Relaxed structures: MgSi2

A uniaxial stress strained MgSi2 along [0001]. Positive strain is tensile. The atoms and the rest of the lattice relaxed, so that the only stress is the imposed one.

MgSi2 (R-3m), -0.8% uniaxial strain along [0001], relaxed in PBEsol (VASP):
{"group": "R-3m", "cell": {"a": 3.722, "c": 14.155}, "sites": [["Mg", "3b", 0, 0, 0.5], ["Si", "6c", 0, 0, 0.2972]]}

MgSi2 (R-3m), +0.8% uniaxial strain along [0001], relaxed in PBEsol (VASP):
{"group": "R-3m", "cell": {"a": 3.712, "c": 14.383}, "sites": [["Mg", "3b", 0, 0, 0.5], ["Si", "6c", 0, 0, 0.2978]]}

MgSi2 (R-3m), +1.6% uniaxial strain along [0001], relaxed in PBEsol (VASP):
{"group": "R-3m", "cell": {"a": 3.708, "c": 14.497}, "sites": [["Mg", "3b", 0, 0, 0.5], ["Si", "6c", 0, 0, 0.2981]]}

MgSi2 (R-3m), +1.6% uniaxial strain along [0001], other dimensions held, relaxed in PBEsol (VASP):
{"group": "R-3m", "cell": {"a": 3.717, "c": 14.497}, "sites": [["Mg", "3b", 0, 0, 0.5], ["Si", "6c", 0, 0, 0.2981]]}
